Orthorhombic HfTa2C from first principles

This crystal was modelled from ZrTa2C (Cmmm) by replacing Zr by Hf.

Method
VASP relaxed the cell in r2SCAN, with PBE PAW potentials (C, Hf_pv, Ta_pv), a 520 eV cutoff, Gaussian smearing of 0.1 eV. That geometry also served for the hybrid HSE06 (VASP). A copy was also relaxed with PBEsol (VASP).

Computing times, on virtual CPUs of a shared Intel Xeon server
Method | k-points | One run
r2SCAN (VASP) | 8×8×12 | not given
r2SCAN (GPAW) | 8×8×12 | 3 min on 6 CPUs
PBEsol (VASP) | 8×8×12 | not given
SCAN (GPAW) | 8×8×12 | 8 min on 2 CPUs
HSE06 (VASP) | 8×8×10 | not given
HSE03 (VASP) | 8×8×10 | not given
RPA@r2SCAN (VASP) | n/a | not given
One run is the wall time to compute the 4-atom cell from scratch, at fixed geometry with those k-points, plus any analysis of its bands, orbitals and charges, which differs between methods. HSE06 (VASP) takes its exact exchange from every second k-point along each axis. HSE03 (VASP) takes its exact exchange from every second k-point along each axis. The RPA's time for a cell covers about twenty starts of its program, on the primitive cell and several k-meshes, which count as one run.

The formation energy's elemental references include diamond-cubic C. The Fermi velocity is from interpolated bands, which at times puts it 10 to 20% too low. HSE06 tends to make a metal's bands too wide and its moments too large, so a GGA is often nearer to measurement. The density of states is a broadened average over interpolated bands, and can be 20% or more from the value at the Fermi level itself.

Structure
data_HfTa2C
_symmetry_space_group_name_H-M 'Cmmm'
_symmetry_Int_Tables_number 65
_cell_length_a 4.79
_cell_length_b 8.674
_cell_length_c 3.086
_cell_angle_alpha 90
_cell_angle_beta 90
_cell_angle_gamma 90
loop_
_atom_site_label
_atom_site_fract_x
_atom_site_fract_y
_atom_site_fract_z
C1 0 0.5 0
Hf1 0 0 0
Ta1 0 0.329 0.5

Properties
Property | r2SCAN | HSE06 | PBEsol
Formation energy (eV/atom) | −0.518 | n/a | −0.453
Volume per atom (Å³) | 16.02 | n/a | 15.68
Density of states at E_F (states/eV per atom) | 0.49 | 0.38 | 0.47
Highest phonon at Γ (cm⁻¹) | n/a | n/a | 763
Mean Fermi velocity (10⁵ m/s) | 4.3 | 5.7 | 4.0

It has no band gap in r2SCAN, and the states at the Fermi level are mainly Ta d and Hf d. It has none in HSE06 or HSE03 either. The machine-learned potential MACE-MPA-0 disagrees on the highest TO phonon at Γ, giving 463 cm⁻¹.

Stability
At 0 K, PBEsol finds it unstable against strain. The RPA's numerical error is about 5 meV per atom in a crystal with a clear gap and 15 in one without, or at times three times that, so it doesn't resolve smaller differences. In RPA@r2SCAN (VASP), at the r2SCAN geometry, this crystal's formation energy from the elements is −0.467 eV/atom.